Relaxed structures: TiHfCN

In TiHfCN, every Ti atom was replaced by Si or Zr. Each began in the structure of TiHfCN, and the atoms and the lattice relaxed within its symmetry.

TiHfCN (Cm), relaxed in r2SCAN (VASP):
{"group": "Cm", "cell": {"a": 10.442, "b": 3.158, "c": 5.43, "beta": 100.54}, "sites": [["C", "2a", 0.1224, 0, 0.3881], ["C", "2a", 0.3754, 0, 0.1225], ["Hf", "2a", 0.2514, 0.5, 0.2575], ["Hf", "2a", 0.4987, 0.5, 0.9932], ["N", "2a", 0.1269, 0.5, 0.8648], ["N", "2a", 0.3736, 0.5, 0.6265], ["Ti", "2a", 0.0032, 0.5, 0.4964], ["Ti", "2a", 0.2484, 0, 0.751]]}

TiHfCN (Cm), relaxed in PBE (VASP):
{"group": "Cm", "cell": {"a": 10.472, "b": 3.168, "c": 5.446, "beta": 100.53}, "sites": [["C", "2a", 0.1222, 0, 0.3886], ["C", "2a", 0.3754, 0, 0.1227], ["Hf", "2a", 0.2513, 0.5, 0.2576], ["Hf", "2a", 0.4989, 0.5, 0.993], ["N", "2a", 0.1271, 0.5, 0.8642], ["N", "2a", 0.3736, 0.5, 0.6264], ["Ti", "2a", 0.003, 0.5, 0.4965], ["Ti", "2a", 0.2484, 0, 0.7512]]}

TiHfCN (Cm), relaxed in PBEsol (CP2K):
{"group": "Cm", "cell": {"a": 10.377, "b": 3.14, "c": 5.397, "beta": 100.47}, "sites": [["C", "2a", 0.1221, 0, 0.3884], ["C", "2a", 0.3755, 0, 0.1226], ["Hf", "2a", 0.251, 0.5, 0.2571], ["Hf", "2a", 0.4994, 0.5, 0.9926], ["N", "2a", 0.1271, 0.5, 0.8648], ["N", "2a", 0.3738, 0.5, 0.6261], ["Ti", "2a", 0.0022, 0.5, 0.4973], ["Ti", "2a", 0.2489, 0, 0.7511]]}

SiHfCN (Cm), unstable to distortion according to a learned potential, relaxed in PBE (VASP):
{"group": "Cm", "cell": {"a": 10.542, "b": 3.071, "c": 5.685, "beta": 104.0}, "sites": [["C", "2a", 0.1198, 0.5, 0.8992], ["C", "2a", 0.3799, 0.5, 0.5879], ["Hf", "2a", 0.0008, 0, 0.0426], ["Hf", "2a", 0.2258, 0, 0.7139], ["N", "2a", 0.1742, 0, 0.3227], ["N", "2a", 0.3588, 0, 0.0958], ["Si", "2a", 0.2544, 0.5, 0.2349], ["Si", "2a", 0.4863, 0, 0.6031]]}

SiHfCN (Cm), unstable to distortion according to a learned potential, relaxed in PBEsol (CP2K):
{"group": "Cm", "cell": {"a": 10.444, "b": 3.054, "c": 5.615, "beta": 103.68}, "sites": [["C", "2a", 0.1201, 0.5, 0.8986], ["C", "2a", 0.3799, 0.5, 0.5907], ["Hf", "2a", 0.0006, 0, 0.0412], ["Hf", "2a", 0.2274, 0, 0.7147], ["N", "2a", 0.172, 0, 0.3245], ["N", "2a", 0.3588, 0, 0.0988], ["Si", "2a", 0.254, 0.5, 0.2336], ["Si", "2a", 0.4871, 0, 0.5979]]}

ZrHfCN (Cm), relaxed in r2SCAN (VASP):
{"group": "Cm", "cell": {"a": 10.819, "b": 3.261, "c": 5.65, "beta": 100.02}, "sites": [["C", "2a", 0.1258, 0, 0.3712], ["C", "2a", 0.3759, 0, 0.1227], ["Hf", "2a", 0.2499, 0.5, 0.2495], ["Hf", "2a", 0.4992, 0.5, 0.0025], ["N", "2a", 0.1245, 0.5, 0.8798], ["N", "2a", 0.3738, 0.5, 0.627], ["Zr", "2a", 0.0007, 0.5, 0.4976], ["Zr", "2a", 0.2502, 0, 0.7496]]}

ZrHfCN (Cm), relaxed in PBE (VASP):
{"group": "Cm", "cell": {"a": 10.845, "b": 3.27, "c": 5.662, "beta": 100.02}, "sites": [["C", "2a", 0.1256, 0, 0.372], ["C", "2a", 0.3759, 0, 0.1229], ["Hf", "2a", 0.25, 0.5, 0.2497], ["Hf", "2a", 0.4992, 0.5, 0.002], ["N", "2a", 0.1247, 0.5, 0.8791], ["N", "2a", 0.3738, 0.5, 0.6268], ["Zr", "2a", 0.0007, 0.5, 0.4979], ["Zr", "2a", 0.2501, 0, 0.7496]]}

ZrHfCN (Cm), relaxed in PBEsol (CP2K):
{"group": "Cm", "cell": {"a": 10.775, "b": 3.249, "c": 5.626, "beta": 100.03}, "sites": [["C", "2a", 0.1259, 0, 0.3704], ["C", "2a", 0.3759, 0, 0.123], ["Hf", "2a", 0.25, 0.5, 0.2496], ["Hf", "2a", 0.4996, 0.5, 0.0012], ["N", "2a", 0.1241, 0.5, 0.8812], ["N", "2a", 0.3739, 0.5, 0.6265], ["Zr", "2a", 0.0003, 0.5, 0.4985], ["Zr", "2a", 0.2501, 0, 0.7497]]}

ZrHfCN (Cm), held on the lattice of TiHfCN, relaxed in r2SCAN (VASP):
{"group": "Cm", "cell": {"a": 10.442, "b": 3.158, "c": 5.43, "beta": 100.54}, "sites": [["C", "2a", 0.1256, 0, 0.3715], ["C", "2a", 0.3759, 0, 0.1231], ["Hf", "2a", 0.2504, 0.5, 0.2501], ["Hf", "2a", 0.4994, 0.5, 0.0003], ["N", "2a", 0.1246, 0.5, 0.8797], ["N", "2a", 0.3739, 0.5, 0.6264], ["Zr", "2a", 0.0005, 0.5, 0.4993], ["Zr", "2a", 0.2497, 0, 0.7498]]}

ZrHfCN (Cm), held on the lattice of TiHfCN, relaxed in PBE (VASP):
{"group": "Cm", "cell": {"a": 10.472, "b": 3.168, "c": 5.446, "beta": 100.53}, "sites": [["C", "2a", 0.1254, 0, 0.3722], ["C", "2a", 0.3759, 0, 0.1233], ["Hf", "2a", 0.2504, 0.5, 0.2501], ["Hf", "2a", 0.4995, 0.5, 0], ["N", "2a", 0.1248, 0.5, 0.879], ["N", "2a", 0.3739, 0.5, 0.6262], ["Zr", "2a", 0.0004, 0.5, 0.4995], ["Zr", "2a", 0.2497, 0, 0.7498]]}

ZrHfCN (Cm), held on the lattice of TiHfCN, relaxed in PBEsol (CP2K):
{"group": "Cm", "cell": {"a": 10.377, "b": 3.14, "c": 5.397, "beta": 100.47}, "sites": [["C", "2a", 0.1258, 0, 0.3702], ["C", "2a", 0.376, 0, 0.1233], ["Hf", "2a", 0.2505, 0.5, 0.2501], ["Hf", "2a", 0.4998, 0.5, 0.9991], ["N", "2a", 0.1243, 0.5, 0.8813], ["N", "2a", 0.3738, 0.5, 0.626], ["Zr", "2a", 0.0002, 0.5, 0.5001], ["Zr", "2a", 0.2496, 0, 0.7498]]}
